Cubic Sc2Sn2O7 from first principles

This crystal was built from Lu2Sn2O7 (Fd-3m) by replacing Lu by Sc.

Method
We optimised the atoms and lattice with plane-wave PBEsol in VASP, keeping the symmetry. We then ran the hybrid HSE06 (VASP) on the result. For comparison we relaxed it with the machine-learned potential MACE-MPA-0.

Computing times, on virtual CPUs of a shared server
Method | k-points | One run
PBEsol (VASP) | 4×4×4 | 27 s on 12 CPUs
r2SCAN (VASP) | 4×4×4 | 3.3 min on 4 CPUs
HSE06 (VASP) | 2×2×2 | 3.8 min on 12 CPUs
MACE-MPA-0 | n/a | under 1 s on 1 CPU
One run is the wall time to compute the 22-atom cell from scratch, at fixed geometry with those k-points, plus any analysis of its bands, orbitals and charges, which differs between methods.

Properties
Property | Method and value
Band gap (eV) | PBEsol gives 2.82, HSE06 gives 4.44
Formation energy (eV/atom) | PBEsol gives −2.516, MACE-MPA-0 gives −2.555
Volume per atom (Å³) | PBEsol gives 11.73, MACE-MPA-0 gives 12.10
Bulk modulus (GPa) | MACE-MPA-0 gives 204

In PBEsol the gap is direct; the valence edge is mainly O p; the conduction edge is mainly Sn s, O p and O s.

Stability
At 0 K, MACE-MPA-0 finds no imaginary vibration at the zone centre.

Structure
The crystal is cubic (Fd-3m). Its primitive cell in extended XYZ format, in Å:
22
Lattice="0 5.0531 5.0531 5.0531 0 5.0531 5.0531 5.0531 0" pbc="T T T"
O 2.527 2.527 2.527
O 0 0 0
O 7.58 5.332 7.58
O 5.053 2.805 5.053
O 7.58 7.58 5.332
O 5.332 7.58 7.58
O 9.827 7.58 7.58
O 7.58 7.58 9.827
O 7.58 9.827 7.58
O 2.805 5.053 5.053
O 7.301 5.053 5.053
O 5.053 7.301 5.053
O 5.053 5.053 2.805
O 5.053 5.053 7.301
Sn 3.79 3.79 6.316
Sn 3.79 6.316 3.79
Sn 6.316 3.79 3.79
Sn 6.316 6.316 6.316
Sc 3.79 3.79 1.263
Sc 3.79 1.263 3.79
Sc 1.263 3.79 3.79
Sc 1.263 1.263 1.263